Relaxed structures: V6Ni3Pt

Hydrostatic pressure was applied to V6Ni3Pt. The atoms and the lattice relaxed at each pressure.

V6Ni3Pt (Amm2), relaxed in r2SCAN (VASP):
{"group": "Amm2", "cell": {"a": 3.608, "b": 3.582, "c": 19.339}, "sites": [["Ni", "2a", 0, 0, 0.4027], ["Ni", "2b", 0.5, 0, 0.0955], ["Ni", "2b", 0.5, 0, 0.9025], ["Pt", "2a", 0, 0, 0.5969], ["V", "2a", 0, 0, 0.1987], ["V", "2a", 0, 0, 0.8062], ["V", "2a", 0, 0, 0.9961], ["V", "2b", 0.5, 0, 0.3065], ["V", "2b", 0.5, 0, 0.4963], ["V", "2b", 0.5, 0, 0.6987]]}

V6Ni3Pt (Amm2), relaxed in PBEsol (VASP):
{"group": "Amm2", "cell": {"a": 3.594, "b": 3.555, "c": 19.205}, "sites": [["Ni", "2a", 0, 0, 0.5973], ["Ni", "2b", 0.5, 0, 0.0975], ["Ni", "2b", 0.5, 0, 0.9046], ["Pt", "2a", 0, 0, 0.4029], ["V", "2a", 0, 0, 0.004], ["V", "2a", 0, 0, 0.1939], ["V", "2a", 0, 0, 0.8012], ["V", "2b", 0.5, 0, 0.3013], ["V", "2b", 0.5, 0, 0.5037], ["V", "2b", 0.5, 0, 0.6935]]}

V6Ni3Pt (Amm2), at 4 GPa, relaxed in r2SCAN (VASP):
{"group": "Amm2", "cell": {"a": 3.594, "b": 3.552, "c": 19.239}, "sites": [["Ni", "2a", 0, 0, 0.5974], ["Ni", "2b", 0.5, 0, 0.0976], ["Ni", "2b", 0.5, 0, 0.9045], ["Pt", "2a", 0, 0, 0.403], ["V", "2a", 0, 0, 0.004], ["V", "2a", 0, 0, 0.1937], ["V", "2a", 0, 0, 0.8012], ["V", "2b", 0.5, 0, 0.3012], ["V", "2b", 0.5, 0, 0.5038], ["V", "2b", 0.5, 0, 0.6934]]}

V6Ni3Pt (Amm2), at 4 GPa, relaxed in PBEsol (VASP):
{"group": "Amm2", "cell": {"a": 3.57, "b": 3.536, "c": 19.107}, "sites": [["Ni", "2a", 0, 0, 0.4026], ["Ni", "2b", 0.5, 0, 0.0955], ["Ni", "2b", 0.5, 0, 0.9024], ["Pt", "2a", 0, 0, 0.5971], ["V", "2a", 0, 0, 0.1989], ["V", "2a", 0, 0, 0.8061], ["V", "2a", 0, 0, 0.9959], ["V", "2b", 0.5, 0, 0.3065], ["V", "2b", 0.5, 0, 0.4962], ["V", "2b", 0.5, 0, 0.6988]]}

V6Ni3Pt (Amm2), at 8 GPa, relaxed in r2SCAN (VASP):
{"group": "Amm2", "cell": {"a": 3.583, "b": 3.524, "c": 19.147}, "sites": [["Ni", "2a", 0, 0, 0.4025], ["Ni", "2b", 0.5, 0, 0.0956], ["Ni", "2b", 0.5, 0, 0.9023], ["Pt", "2a", 0, 0, 0.5969], ["V", "2a", 0, 0, 0.1989], ["V", "2a", 0, 0, 0.8063], ["V", "2a", 0, 0, 0.9958], ["V", "2b", 0.5, 0, 0.3066], ["V", "2b", 0.5, 0, 0.4961], ["V", "2b", 0.5, 0, 0.6989]]}

V6Ni3Pt (Amm2), at 8 GPa, relaxed in PBEsol (VASP):
{"group": "Amm2", "cell": {"a": 3.558, "b": 3.51, "c": 19.016}, "sites": [["Ni", "2a", 0, 0, 0.4025], ["Ni", "2b", 0.5, 0, 0.0956], ["Ni", "2b", 0.5, 0, 0.9023], ["Pt", "2a", 0, 0, 0.5971], ["V", "2a", 0, 0, 0.199], ["V", "2a", 0, 0, 0.8062], ["V", "2a", 0, 0, 0.9958], ["V", "2b", 0.5, 0, 0.3065], ["V", "2b", 0.5, 0, 0.4961], ["V", "2b", 0.5, 0, 0.6989]]}

V6Ni3Pt (Amm2), at 12 GPa, relaxed in r2SCAN (VASP) (doubtful):
{"group": "Amm2", "cell": {"a": 3.579, "b": 3.491, "c": 19.063}, "sites": [["Ni", "2a", 0, 0, 0.5976], ["Ni", "2b", 0.5, 0, 0.0978], ["Ni", "2b", 0.5, 0, 0.9043], ["Pt", "2a", 0, 0, 0.403], ["V", "2a", 0, 0, 0.0043], ["V", "2a", 0, 0, 0.1937], ["V", "2a", 0, 0, 0.8009], ["V", "2b", 0.5, 0, 0.3011], ["V", "2b", 0.5, 0, 0.5039], ["V", "2b", 0.5, 0, 0.6934]]}

V6Ni3Pt (Amm2), at 12 GPa, relaxed in PBEsol (VASP):
{"group": "Amm2", "cell": {"a": 3.556, "b": 3.474, "c": 18.935}, "sites": [["Ni", "2a", 0, 0, 0.4024], ["Ni", "2b", 0.5, 0, 0.0957], ["Ni", "2b", 0.5, 0, 0.9022], ["Pt", "2a", 0, 0, 0.5971], ["V", "2a", 0, 0, 0.1992], ["V", "2a", 0, 0, 0.8061], ["V", "2a", 0, 0, 0.9957], ["V", "2b", 0.5, 0, 0.3065], ["V", "2b", 0.5, 0, 0.4961], ["V", "2b", 0.5, 0, 0.699]]}
